Relaxed structures: Hf5In

In Hf5In, one Hf atom in 20 (site 3 of 3) was replaced by Sc, Ti or Zr. All runs used one cell of 24 atoms, in which the atoms and the lattice relaxed.

Hf5In (P4/mmm), relaxed in r2SCAN:
{"group": "P4/mmm", "cell": {"a": 3.136, "c": 13.585}, "sites": [["Hf", "1a", 0, 0, 0], ["Hf", "2g", 0, 0, 0.3291], ["Hf", "2h", 0.5, 0.5, 0.1671], ["In", "1d", 0.5, 0.5, 0.5]]}

Hf5In (P4/mmm), relaxed in PBEsol:
{"group": "P4/mmm", "cell": {"a": 3.103, "c": 13.424}, "sites": [["Hf", "1a", 0, 0, 0], ["Hf", "2g", 0, 0, 0.3285], ["Hf", "2h", 0.5, 0.5, 0.1661], ["In", "1d", 0.5, 0.5, 0.5]]}

Hf5In (P4/mmm), relaxed in HSE06:
{"group": "P4/mmm", "cell": {"a": 3.154, "c": 13.666}, "sites": [["Hf", "1a", 0, 0, 0], ["Hf", "2g", 0, 0, 0.3294], ["Hf", "2h", 0.5, 0.5, 0.1681], ["In", "1d", 0.5, 0.5, 0.5]]}

Hf5In (P4/mmm), relaxed in HISS:
{"group": "P4/mmm", "cell": {"a": 3.154, "c": 13.656}, "sites": [["Hf", "1a", 0, 0, 0], ["Hf", "2g", 0, 0, 0.33], ["Hf", "2h", 0.5, 0.5, 0.1687], ["In", "1d", 0.5, 0.5, 0.5]]}

Sc substituting for Hf (site 3 of 3) in Hf5In (P4/mmm), 1 in 20, relaxed in r2SCAN:
{"group": "I4mm", "cell": {"a": 6.266, "c": 27.289}, "sites": [["Hf", "2a", 0, 0, 0.1661], ["Hf", "2a", 0, 0, 0.6666], ["Hf", "2a", 0, 0, 0.8337], ["Hf", "4b", 0, 0.5, 0.1664], ["Hf", "4b", 0, 0.5, 0.3347], ["Hf", "8c", 0.2465, 0.2465, 0.7489], ["Hf", "8c", 0.2482, 0.2482, 0.915], ["Hf", "8c", 0.2495, 0.2495, 0.0853], ["In", "2a", 0, 0, 0.0004], ["In", "2a", 0, 0, 0.5], ["In", "4b", 0, 0.5, 0.0001], ["Sc", "2a", 0, 0, 0.3341]]}

Sc substituting for Hf (site 3 of 3) in Hf5In (P4/mmm), 1 in 20, relaxed in PBEsol:
{"group": "I4mm", "cell": {"a": 6.203, "c": 26.908}, "sites": [["Hf", "2a", 0, 0, 0.1667], ["Hf", "2a", 0, 0, 0.6672], ["Hf", "2a", 0, 0, 0.8331], ["Hf", "4b", 0, 0.5, 0.1669], ["Hf", "4b", 0, 0.5, 0.3339], ["Hf", "8c", 0.2478, 0.2478, 0.7493], ["Hf", "8c", 0.2481, 0.2481, 0.9145], ["Hf", "8c", 0.2497, 0.2497, 0.0857], ["In", "2a", 0, 0, 0.0004], ["In", "2a", 0, 0, 0.4998], ["In", "4b", 0, 0.5, 0], ["Sc", "2a", 0, 0, 0.3333]]}

Sc substituting for Hf (site 3 of 3) in Hf5In (P4/mmm), 1 in 20, relaxed in HSE06:
{"group": "I4mm", "cell": {"a": 6.3, "c": 27.474}, "sites": [["Hf", "2a", 0, 0, 0.165], ["Hf", "2a", 0, 0, 0.6664], ["Hf", "2a", 0, 0, 0.8334], ["Hf", "4b", 0, 0.5, 0.1663], ["Hf", "4b", 0, 0.5, 0.3358], ["Hf", "8c", 0.2437, 0.2437, 0.7485], ["Hf", "8c", 0.2486, 0.2486, 0.9152], ["Hf", "8c", 0.249, 0.249, 0.0849], ["In", "2a", 0, 0, 0.0003], ["In", "2a", 0, 0, 0.5], ["In", "4b", 0, 0.5, 0.0001], ["Sc", "2a", 0, 0, 0.3359]]}

Sc substituting for Hf (site 3 of 3) in Hf5In (P4/mmm), 1 in 20, relaxed in HISS:
{"group": "I4mm", "cell": {"a": 6.301, "c": 27.455}, "sites": [["Hf", "2a", 0, 0, 0.1647], ["Hf", "2a", 0, 0, 0.6661], ["Hf", "2a", 0, 0, 0.8335], ["Hf", "4b", 0, 0.5, 0.1661], ["Hf", "4b", 0, 0.5, 0.3362], ["Hf", "8c", 0.2435, 0.2435, 0.7483], ["Hf", "8c", 0.2487, 0.2487, 0.9155], ["Hf", "8c", 0.2492, 0.2492, 0.0846], ["In", "2a", 0, 0, 0.0004], ["In", "2a", 0, 0, 0.5], ["In", "4b", 0, 0.5, 0.0002], ["Sc", "2a", 0, 0, 0.3365]]}

Ti substituting for Hf (site 3 of 3) in Hf5In (P4/mmm), 1 in 20, relaxed in r2SCAN:
{"group": "I4mm", "cell": {"a": 6.252, "c": 27.066}, "sites": [["Hf", "2a", 0, 0, 0.1664], ["Hf", "2a", 0, 0, 0.6674], ["Hf", "2a", 0, 0, 0.8332], ["Hf", "4b", 0, 0.5, 0.1669], ["Hf", "4b", 0, 0.5, 0.3335], ["Hf", "8c", 0.248, 0.248, 0.4137], ["Hf", "8c", 0.2487, 0.2487, 0.2509], ["Hf", "8c", 0.25, 0.25, 0.5853], ["In", "2a", 0, 0, 0.4997], ["In", "2a", 0, 0, 0.9993], ["In", "4b", 0, 0.5, 0.4995], ["Ti", "2a", 0, 0, 0.3348]]}

Ti substituting for Hf (site 3 of 3) in Hf5In (P4/mmm), 1 in 20, relaxed in PBEsol:
{"group": "I4mm", "cell": {"a": 6.184, "c": 26.764}, "sites": [["Hf", "2a", 0, 0, 0.1671], ["Hf", "2a", 0, 0, 0.6681], ["Hf", "2a", 0, 0, 0.8326], ["Hf", "4b", 0, 0.5, 0.1675], ["Hf", "4b", 0, 0.5, 0.3329], ["Hf", "8c", 0.2479, 0.2479, 0.4132], ["Hf", "8c", 0.248, 0.248, 0.2507], ["Hf", "8c", 0.2499, 0.2499, 0.5859], ["In", "2a", 0, 0, 0.4998], ["In", "2a", 0, 0, 0.9993], ["In", "4b", 0, 0.5, 0.4996], ["Ti", "2a", 0, 0, 0.3339]]}

Ti substituting for Hf (site 3 of 3) in Hf5In (P4/mmm), 1 in 20, relaxed in HSE06:
{"group": "I4mm", "cell": {"a": 6.281, "c": 27.285}, "sites": [["Hf", "2a", 0, 0, 0.1646], ["Hf", "2a", 0, 0, 0.6677], ["Hf", "2a", 0, 0, 0.8328], ["Hf", "4b", 0, 0.5, 0.1669], ["Hf", "4b", 0, 0.5, 0.3337], ["Hf", "8c", 0.246, 0.246, 0.7504], ["Hf", "8c", 0.247, 0.247, 0.4139], ["Hf", "8c", 0.2493, 0.2493, 0.085], ["In", "2a", 0, 0, 0.4999], ["In", "2a", 0, 0, 0.9992], ["In", "4b", 0, 0.5, 0.4996], ["Ti", "2a", 0, 0, 0.3383]]}

Ti substituting for Hf (site 3 of 3) in Hf5In (P4/mmm), 1 in 20, relaxed in HISS:
{"group": "I4mm", "cell": {"a": 6.283, "c": 27.267}, "sites": [["Hf", "2a", 0, 0, 0.1641], ["Hf", "2a", 0, 0, 0.6678], ["Hf", "2a", 0, 0, 0.8331], ["Hf", "4b", 0, 0.5, 0.1665], ["Hf", "4b", 0, 0.5, 0.3339], ["Hf", "8c", 0.2449, 0.2449, 0.7504], ["Hf", "8c", 0.2472, 0.2472, 0.4142], ["Hf", "8c", 0.2493, 0.2493, 0.0847], ["In", "2a", 0, 0, 0.4999], ["In", "2a", 0, 0, 0.9992], ["In", "4b", 0, 0.5, 0.4996], ["Ti", "2a", 0, 0, 0.3389]]}

Zr substituting for Hf (site 3 of 3) in Hf5In (P4/mmm), 1 in 20, relaxed in r2SCAN:
{"group": "I4mm", "cell": {"a": 6.277, "c": 27.18}, "sites": [["Hf", "2a", 0, 0, 0.1664], ["Hf", "2a", 0, 0, 0.6663], ["Hf", "2a", 0, 0, 0.8335], ["Hf", "4b", 0, 0.5, 0.1663], ["Hf", "4b", 0, 0.5, 0.3336], ["Hf", "8c", 0.2489, 0.2489, 0.7498], ["Hf", "8c", 0.2494, 0.2494, 0.9148], ["Hf", "8c", 0.2499, 0.2499, 0.0855], ["In", "2a", 0, 0, 0.0001], ["In", "2a", 0, 0, 0.5001], ["In", "4b", 0, 0.5, 0.0001], ["Zr", "2a", 0, 0, 0.3331]]}

Zr substituting for Hf (site 3 of 3) in Hf5In (P4/mmm), 1 in 20, relaxed in PBEsol:
{"group": "I4mm", "cell": {"a": 6.207, "c": 26.866}, "sites": [["Hf", "2a", 0, 0, 0.1671], ["Hf", "2a", 0, 0, 0.6668], ["Hf", "2a", 0, 0, 0.8331], ["Hf", "4b", 0, 0.5, 0.1669], ["Hf", "4b", 0, 0.5, 0.333], ["Hf", "8c", 0.2488, 0.2488, 0.7497], ["Hf", "8c", 0.2494, 0.2494, 0.9145], ["Hf", "8c", 0.2499, 0.2499, 0.0858], ["In", "2a", 0, 0, 0.0001], ["In", "2a", 0, 0, 0.5001], ["In", "4b", 0, 0.5, 0.0001], ["Zr", "2a", 0, 0, 0.3325]]}

Zr substituting for Hf (site 3 of 3) in Hf5In (P4/mmm), 1 in 20, relaxed in HSE06:
{"group": "I4mm", "cell": {"a": 6.312, "c": 27.338}, "sites": [["Hf", "2a", 0, 0, 0.1658], ["Hf", "2a", 0, 0, 0.6662], ["Hf", "2a", 0, 0, 0.8337], ["Hf", "4b", 0, 0.5, 0.1659], ["Hf", "4b", 0, 0.5, 0.334], ["Hf", "8c", 0.2488, 0.2488, 0.7498], ["Hf", "8c", 0.2497, 0.2497, 0.9149], ["Hf", "8c", 0.2499, 0.2499, 0.0854], ["In", "2a", 0, 0, 0.5002], ["In", "2a", 0, 0, 0], ["In", "4b", 0, 0.5, 0.0001], ["Zr", "2a", 0, 0, 0.3339]]}

Zr substituting for Hf (site 3 of 3) in Hf5In (P4/mmm), 1 in 20, relaxed in HISS:
{"group": "I4mm", "cell": {"a": 6.31, "c": 27.33}, "sites": [["Hf", "2a", 0, 0, 0.1655], ["Hf", "2a", 0, 0, 0.6658], ["Hf", "2a", 0, 0, 0.8341], ["Hf", "4b", 0, 0.5, 0.1656], ["Hf", "4b", 0, 0.5, 0.3344], ["Hf", "8c", 0.2481, 0.2481, 0.7498], ["Hf", "8c", 0.2497, 0.2497, 0.9152], ["Hf", "8c", 0.2498, 0.2498, 0.085], ["In", "2a", 0, 0, 0], ["In", "2a", 0, 0, 0.5001], ["In", "4b", 0, 0.5, 0.0001], ["Zr", "2a", 0, 0, 0.3341]]}
